Computed properties of ScTaIr2 (Cmmm)

This crystal was modelled from ScHfIr2 (Cmmm) by replacing Hf by Ta.

Method
Structure relaxed by r2SCAN in our DFT code. Relaxed separately: PBEsol (our DFT code).

Computing times, on virtual CPUs of a shared AMD EPYC server
Method | k-points | One run
r2SCAN (our DFT code) | 8×8×11 | 27 s on 1 CPU
PBEsol (our DFT code) | 8×8×11 | 24 s on 1 CPU
r2SCAN+SOC (VASP) | 8×8×11 | not given
mBEEF (VASP) | 8×8×11 | not given
HSE06 (our DFT code) | 7×7×9 | 51 s on 2 CPUs
One run is the wall time to compute the 4-atom cell from scratch, at fixed geometry with those k-points, plus any analysis of its bands, orbitals and charges, which differs between methods.

A machine-learned potential finds that this structure, once disturbed, distorts and gains at least 7 meV per atom. The plasma energy is the unscreened one, from the bands' slopes on the Fermi surface, which was sampled on a fine grid of its own, and not on the k-mesh. It is not the plasmon's energy, which is shifted by transitions between bands. Among metals that have been measured, Drude fits to optical data mostly come within 10% of such values for simple and noble metals. They are up to about 40% lower for transition metals and their compounds, and lower still for strongly correlated ones. The mean over directions is a root mean square. Spin-orbit coupling can matter with Ir and Ta: in tests on metals with 5d elements, it lowered the plasma energy by 5% typically and 17% at most. The product ρλ of resistivity and mean free path follows from the Fermi surface alone, which was sampled on a fine grid of its own, and not on the k-mesh. It assumes one mean free path λ for all electrons, and gives neither ρ nor λ by itself. The smaller it is, the less resistivity a thin film's or wire's surfaces add. As a guide to real films it is rough: among metals that have been measured, fits to resistivity against thickness match it for some, and are larger for most, at times tenfold. The mean over directions is a harmonic one. Spin-orbit coupling can matter with Ir and Ta: in tests on W and Pt, it raised ρλ by 10 to 25%.

Structure
data_ScTaIr2
_symmetry_space_group_name_H-M 'Cmmm'
_symmetry_Int_Tables_number 65
_cell_length_a 6.107
_cell_length_b 7.195
_cell_length_c 2.962
_cell_angle_alpha 90
_cell_angle_beta 90
_cell_angle_gamma 90
loop_
_atom_site_label
_atom_site_fract_x
_atom_site_fract_y
_atom_site_fract_z
Sc1 0 0 0
Ta1 0 0.5 0
Ir1 0.25 0.25 0.5

Properties
Property | Method and value
Formation energy (eV/atom) | r2SCAN gives −0.802, PBEsol gives −0.708
Volume per atom (Å³) | r2SCAN gives 16.27, PBEsol gives 15.98
Drude plasma energy (mean over directions), in eV | r2SCAN gives 5.32, PBEsol gives 5.51
Resistivity times mean free path, ρλ (mean over directions), in 10⁻¹⁶ Ω m² | r2SCAN gives 9.6, PBEsol gives 8.7

It has no band gap in r2SCAN, and the states at the Fermi level are mainly Ta d and Ir d. It has none in HSE06 either.

Stability
At 0 K, PBEsol finds it unstable, with imaginary vibration at the zone centre (down to 34i cm⁻¹).